Relaxed structures: Si3N4

Shear strain was applied to Si3N4 between [11-20] and [1-100]. The strain is the decrease of the right angle between them, in hundredths of a radian. Only the atoms relaxed in the strained cells.

Si3N4 (P63/m), +0.75% shear strain between [11-20] and [1-100], relaxed in PBE (VASP):
{"group": "P2_1/m", "cell": {"a": 7.635, "b": 2.926, "c": 7.66, "beta": 119.68}, "sites": [["N", "2e", 0.0304, 0.75, 0.7014], ["N", "2e", 0.3003, 0.75, 0.3313], ["N", "2e", 0.3296, 0.25, 0.031], ["N", "2e", 0.3333, 0.25, 0.6672], ["Si", "2e", 0.1746, 0.25, 0.7699], ["Si", "2e", 0.2319, 0.25, 0.4073], ["Si", "2e", 0.4063, 0.75, 0.1751]]}

Si3N4 (P63/m), +1.5% shear strain between [11-20] and [1-100], relaxed in PBE (VASP):
{"group": "P2_1/m", "cell": {"a": 7.611, "b": 2.926, "c": 7.661, "beta": 119.35}, "sites": [["N", "2e", 0.0299, 0.75, 0.7021], ["N", "2e", 0.3015, 0.75, 0.3328], ["N", "2e", 0.3292, 0.25, 0.0313], ["N", "2e", 0.3332, 0.25, 0.6679], ["Si", "2e", 0.1741, 0.25, 0.7709], ["Si", "2e", 0.2328, 0.25, 0.4085], ["Si", "2e", 0.4065, 0.75, 0.1752]]}

Si3N4 (P63/m), +2.25% shear strain between [11-20] and [1-100], relaxed in PBE (VASP):
{"group": "P2_1/m", "cell": {"a": 7.586, "b": 2.926, "c": 7.661, "beta": 119.03}, "sites": [["N", "2e", 0.0294, 0.75, 0.7027], ["N", "2e", 0.3027, 0.75, 0.3343], ["N", "2e", 0.3288, 0.25, 0.0316], ["N", "2e", 0.3332, 0.25, 0.6685], ["Si", "2e", 0.1736, 0.25, 0.7719], ["Si", "2e", 0.2336, 0.25, 0.4098], ["Si", "2e", 0.4066, 0.75, 0.1753]]}
